Relaxed structures: ZnS

In ZnS, one Zn atom in 18 (site 1 of 3) was replaced by Ti, Mo or Re. All runs used one cell of 36 atoms, in which the atoms and the lattice relaxed.

Ti substituting for Zn (site 1 of 3) in ZnS (P63mc), 1 in 18, spin-polarized, relaxed in r2SCAN (VASP):
{"group": "P31m", "cell": {"a": 6.618, "c": 18.762}, "sites": [["S", "1a", 0, 0, 0.1309], ["S", "1a", 0, 0, 0.6246], ["S", "2b", "1/3", "2/3", 0.1255], ["S", "2b", "1/3", "2/3", 0.625], ["S", "3c", 0, 0.331, 0.7902], ["S", "3c", 0, 0.3333, 0.4589], ["S", "3c", 0, 0.6542, 0.9558], ["S", "3c", 0, 0.6655, 0.2932], ["Ti", "1a", 0, 0, 0.9998], ["Zn", "1a", 0, 0, 0.5002], ["Zn", "2b", "1/3", "2/3", 0.0004], ["Zn", "2b", "1/3", "2/3", 0.5005], ["Zn", "3c", 0, 0.3327, 0.3344], ["Zn", "3c", 0, 0.3327, 0.6658], ["Zn", "3c", 0, 0.6631, 0.8311], ["Zn", "3c", 0, 0.6642, 0.1687]]}

Ti substituting for Zn (site 1 of 3) in ZnS (P63mc), 1 in 18, spin-polarized, relaxed in PBEsol (VASP):
{"group": "P31m", "cell": {"a": 6.58, "c": 18.653}, "sites": [["S", "1a", 0, 0, 0.1293], ["S", "1a", 0, 0, 0.6247], ["S", "2b", "1/3", "2/3", 0.1255], ["S", "2b", "1/3", "2/3", 0.625], ["S", "3c", 0, 0.3316, 0.7906], ["S", "3c", 0, 0.3333, 0.4587], ["S", "3c", 0, 0.6591, 0.9564], ["S", "3c", 0, 0.6658, 0.293], ["Ti", "1a", 0, 0, 0.9999], ["Zn", "1a", 0, 0, 0.5], ["Zn", "2b", "1/3", "2/3", 0.0006], ["Zn", "2b", "1/3", "2/3", 0.5001], ["Zn", "3c", 0, 0.3328, 0.3342], ["Zn", "3c", 0, 0.333, 0.6659], ["Zn", "3c", 0, 0.6639, 0.8313], ["Zn", "3c", 0, 0.6643, 0.1687]]}

Mo substituting for Zn (site 1 of 3) in ZnS (P63mc), 1 in 18, relaxed in r2SCAN (VASP):
{"group": "P31m", "cell": {"a": 6.601, "c": 18.728}, "sites": [["Mo", "1a", 0, 0, 0.0017], ["S", "1a", 0, 0, 0.375], ["S", "1a", 0, 0, 0.8739], ["S", "2b", "1/3", "2/3", 0.3747], ["S", "2b", "1/3", "2/3", 0.8747], ["S", "3c", 0, 0.3335, 0.7076], ["S", "3c", 0, 0.3352, 0.0428], ["S", "3c", 0, 0.6667, 0.5414], ["S", "3c", 0, 0.6684, 0.2089], ["Zn", "1a", 0, 0, 0.4996], ["Zn", "2b", "1/3", "2/3", 0.4996], ["Zn", "2b", "1/3", "2/3", 0.9995], ["Zn", "3c", 0, 0.3337, 0.8322], ["Zn", "3c", 0, 0.3363, 0.168], ["Zn", "3c", 0, 0.6667, 0.666], ["Zn", "3c", 0, 0.6669, 0.3333]]}

Mo substituting for Zn (site 1 of 3) in ZnS (P63mc), 1 in 18, relaxed in PBEsol (VASP):
{"group": "P31m", "cell": {"a": 6.565, "c": 18.623}, "sites": [["Mo", "1a", 0, 0, 0.9984], ["S", "1a", 0, 0, 0.1249], ["S", "1a", 0, 0, 0.6249], ["S", "2b", "1/3", "2/3", 0.1255], ["S", "2b", "1/3", "2/3", 0.6251], ["S", "3c", 0, 0.3318, 0.7912], ["S", "3c", 0, 0.3334, 0.4585], ["S", "3c", 0, 0.6668, 0.2924], ["S", "3c", 0, 0.668, 0.9577], ["Zn", "1a", 0, 0, 0.5001], ["Zn", "2b", "1/3", "2/3", 0.0007], ["Zn", "2b", "1/3", "2/3", 0.5002], ["Zn", "3c", 0, 0.3331, 0.6665], ["Zn", "3c", 0, 0.3334, 0.3339], ["Zn", "3c", 0, 0.6639, 0.8323], ["Zn", "3c", 0, 0.6664, 0.1678]]}

Re substituting for Zn (site 1 of 3) in ZnS (P63mc), 1 in 18, spin-polarized, relaxed in r2SCAN (VASP):
{"group": "P31m", "cell": {"a": 6.6, "c": 18.657}, "sites": [["Re", "1a", 0, 0, 0.995], ["S", "1a", 0, 0, 0.1201], ["S", "1a", 0, 0, 0.6253], ["S", "2b", "1/3", "2/3", 0.126], ["S", "2b", "1/3", "2/3", 0.6258], ["S", "3c", 0, 0.3319, 0.7923], ["S", "3c", 0, 0.3338, 0.4584], ["S", "3c", 0, 0.6649, 0.9591], ["S", "3c", 0, 0.6679, 0.2915], ["Zn", "1a", 0, 0, 0.4997], ["Zn", "2b", "1/3", "2/3", 0.0018], ["Zn", "2b", "1/3", "2/3", 0.5005], ["Zn", "3c", 0, 0.3329, 0.6672], ["Zn", "3c", 0, 0.3343, 0.3331], ["Zn", "3c", 0, 0.664, 0.8334], ["Zn", "3c", 0, 0.6696, 0.1663]]}

Re substituting for Zn (site 1 of 3) in ZnS (P63mc), 1 in 18, spin-polarized, relaxed in PBEsol (VASP):
{"group": "P31m", "cell": {"a": 6.555, "c": 18.607}, "sites": [["Re", "1a", 0, 0, 0.9971], ["S", "1a", 0, 0, 0.1217], ["S", "1a", 0, 0, 0.6252], ["S", "2b", "1/3", "2/3", 0.1255], ["S", "2b", "1/3", "2/3", 0.6253], ["S", "3c", 0, 0.3328, 0.7917], ["S", "3c", 0, 0.3335, 0.4584], ["S", "3c", 0, 0.6674, 0.2919], ["S", "3c", 0, 0.6697, 0.9585], ["Zn", "1a", 0, 0, 0.5001], ["Zn", "2b", "1/3", "2/3", 0.0013], ["Zn", "2b", "1/3", "2/3", 0.5003], ["Zn", "3c", 0, 0.3332, 0.6669], ["Zn", "3c", 0, 0.3338, 0.3337], ["Zn", "3c", 0, 0.6657, 0.8329], ["Zn", "3c", 0, 0.6677, 0.1672]]}
